Tetragonal Ti4VGe3 from first principles

The starting structure is a calculated one from the Alexandria database (agm006094746).

The geometry is from r2SCAN (our DFT code, 500 eV cutoff) under symmetry constraints. Single-point runs followed with the hybrid HSE06 (our DFT code). Values from PBEsol (our DFT code) follow a separate relaxation.

Computing times, on virtual CPUs of a shared AMD EPYC server
Method | k-points | One run
r2SCAN (our DFT code) | 7×7×7 | 79 s on 2 CPUs
r2SCAN (VASP) | 7×7×7 | not given
PBEsol (our DFT code) | 7×7×7 | 71 s on 1 CPU
r2SCAN (our DFT code, second run) | 7×7×7 | 94 s on 1 CPU
HSE06 (our DFT code) | 7×7×7 | 85 s on 16 CPUs
HSE12s (our DFT code) | 7×7×7 | 96 s on 16 CPUs
One run is the wall time to compute the 16-atom cell from scratch, at fixed geometry with those k-points, plus any analysis of its bands, orbitals and charges, which differs between methods.

HSE06 tends to make a metal's bands too wide and its moments too large, so a GGA is often nearer to measurement. The density of states is a broadened average over interpolated bands, and can be 20% or more from the value at the Fermi level itself.

The crystal is tetragonal (I4/mcm). Its primitive cell in fractional coordinates:
a, b, c = 7.44, 7.44, 7.44 Å; α, β, γ = 96.5°, 96.5°, 140.69°
Ti 0.7225 0.5801 0.3025
Ti 0.2775 0.4199 0.6975
Ti 0.5801 0.2775 0.8576
Ti 0.4199 0.7225 0.1424
Ti 0.7775 0.0801 0.8576
Ti 0.2225 0.9199 0.1424
Ti 0.9199 0.7775 0.6975
Ti 0.0801 0.2225 0.3025
V 0.25 0.75 0.5
V 0.75 0.25 0.5
Ge 0.75 0.75 0
Ge 0.25 0.25 0
Ge 0.1579 0.6579 0.8157
Ge 0.8421 0.3421 0.1843
Ge 0.6579 0.8421 0.5
Ge 0.3421 0.1579 0.5

At 0 K, PBEsol finds no imaginary vibration at the zone centre.

Property | r2SCAN | HSE06 | PBEsol
Formation energy (eV/atom) | −0.701 | n/a | −0.717
Volume per atom (Å³) | 15.35 | n/a | 15.01
Bulk modulus (GPa) | n/a | n/a | 155
Density of states within 0.4 eV of E_F (states/eV per atom) | 0.78 | 0.49 | 0.87
Shear modulus (GPa) | n/a | n/a | 84

It has no band gap in r2SCAN, and the states at the Fermi level are mainly Ti d and V d. It has none in HSE06 or HSE12s either.